Relaxed structures: Ta2GaC

In Ta2GaC, every C atom was replaced by B, Si or Ge. Each began in the structure of Ta2GaC, and the atoms and the lattice relaxed within its symmetry.

Ta2GaC (R3m), relaxed in TM (VASP):
{"group": "R3m", "cell": {"a": 3.074, "c": 20.559}, "sites": [["C", "3a", 0, 0, 0.607], ["Ga", "3a", 0, 0, 0.4396], ["Ta", "3a", 0, 0, 0.001], ["Ta", "3a", 0, 0, 0.2128]]}

Ta2GaB (R3m), relaxed in PBEsol (our DFT code):
{"group": "R3m", "cell": {"a": 3.147, "c": 20.498}, "sites": [["B", "3a", 0, 0, 0.3927], ["Ga", "3a", 0, 0, 0.5604], ["Ta", "3a", 0, 0, 0.788], ["Ta", "3a", 0, 0, 0.9985]]}

Ta2GaB (R3m), relaxed in TM (VASP):
{"group": "R3m", "cell": {"a": 3.146, "c": 20.578}, "sites": [["B", "3a", 0, 0, 0.3927], ["Ga", "3a", 0, 0, 0.5603], ["Ta", "3a", 0, 0, 0.788], ["Ta", "3a", 0, 0, 0.9986]]}

Ta2GaB (R3m), relaxed in HSE06 (our DFT code):
{"group": "R3m", "cell": {"a": 3.156, "c": 20.703}, "sites": [["B", "3a", 0, 0, 0.6073], ["Ga", "3a", 0, 0, 0.4396], ["Ta", "3a", 0, 0, 0.0009], ["Ta", "3a", 0, 0, 0.2126]]}

Ta2GaSi (R3m), unstable to distortion according to a learned potential, relaxed in PBEsol (our DFT code):
{"group": "R3m", "cell": {"a": 3.398, "c": 20.492}, "sites": [["Ga", "3a", 0, 0, 0.5608], ["Si", "3a", 0, 0, 0.3928], ["Ta", "3a", 0, 0, 0.7997], ["Ta", "3a", 0, 0, 0.9863]]}

Ta2GaSi (R3m), unstable to distortion according to a learned potential, relaxed in TM (VASP):
{"group": "R3m", "cell": {"a": 3.373, "c": 20.843}, "sites": [["Ga", "3a", 0, 0, 0.4393], ["Si", "3a", 0, 0, 0.6071], ["Ta", "3a", 0, 0, 0.0137], ["Ta", "3a", 0, 0, 0.2003]]}

Ta2GaSi (R3m), unstable to distortion according to a learned potential, relaxed in HSE06 (our DFT code):
{"group": "R3m", "cell": {"a": 3.404, "c": 20.704}, "sites": [["Ga", "3a", 0, 0, 0.5609], ["Si", "3a", 0, 0, 0.3928], ["Ta", "3a", 0, 0, 0.7988], ["Ta", "3a", 0, 0, 0.9871]]}

Ta2GaGe (R3m), unstable to distortion according to a learned potential, relaxed in PBEsol (our DFT code):
{"group": "R3m", "cell": {"a": 2.935, "c": 26.577}, "sites": [["Ga", "3a", 0, 0, 0.5598], ["Ge", "3a", 0, 0, 0.3934], ["Ta", "3a", 0, 0, 0.8095], ["Ta", "3a", 0, 0, 0.9769]]}

Ta2GaGe (R3m), unstable to distortion according to a learned potential, relaxed in TM (VASP):
{"group": "R3m", "cell": {"a": 2.938, "c": 26.582}, "sites": [["Ga", "3a", 0, 0, 0.4402], ["Ge", "3a", 0, 0, 0.6065], ["Ta", "3a", 0, 0, 0.0231], ["Ta", "3a", 0, 0, 0.1906]]}

Ta2GaGe (R3m), unstable to distortion according to a learned potential, relaxed in HSE06 (our DFT code):
{"group": "R3m", "cell": {"a": 2.945, "c": 26.89}, "sites": [["Ga", "3a", 0, 0, 0.5599], ["Ge", "3a", 0, 0, 0.3933], ["Ta", "3a", 0, 0, 0.8096], ["Ta", "3a", 0, 0, 0.9768]]}

Ta2GaGe (R3m), unstable to distortion according to a learned potential, relaxed in rev-vdW-DF2 (CP2K):
{"group": "R3m", "cell": {"a": 2.964, "c": 26.9}, "sites": [["Ga", "3a", 0, 0, 0.5596], ["Ge", "3a", 0, 0, 0.3935], ["Ta", "3a", 0, 0, 0.8099], ["Ta", "3a", 0, 0, 0.9766]]}

Ta2GaB (R3m), held on the lattice of Ta2GaC, relaxed in r2SCAN (our DFT code):
{"group": "R3m", "cell": {"a": 3.086, "c": 20.563}, "sites": [["B", "3a", 0, 0, 0.6073], ["Ga", "3a", 0, 0, 0.4396], ["Ta", "3a", 0, 0, 0.002], ["Ta", "3a", 0, 0, 0.2115]]}

Ta2GaB (R3m), held on the lattice of Ta2GaC, relaxed in PBEsol (our DFT code):
{"group": "R3m", "cell": {"a": 3.075, "c": 20.434}, "sites": [["B", "3a", 0, 0, 0.6072], ["Ga", "3a", 0, 0, 0.4397], ["Ta", "3a", 0, 0, 0.0022], ["Ta", "3a", 0, 0, 0.2113]]}

Ta2GaB (R3m), held on the lattice of Ta2GaC, relaxed in TM (VASP):
{"group": "R3m", "cell": {"a": 3.074, "c": 20.561}, "sites": [["B", "3a", 0, 0, 0.3928], ["Ga", "3a", 0, 0, 0.5603], ["Ta", "3a", 0, 0, 0.7886], ["Ta", "3a", 0, 0, 0.9979]]}

Ta2GaB (R3m), held on the lattice of Ta2GaC, relaxed in HSE06 (our DFT code):
{"group": "R3m", "cell": {"a": 3.086, "c": 20.575}, "sites": [["B", "3a", 0, 0, 0.3928], ["Ga", "3a", 0, 0, 0.5603], ["Ta", "3a", 0, 0, 0.7881], ["Ta", "3a", 0, 0, 0.9984]]}
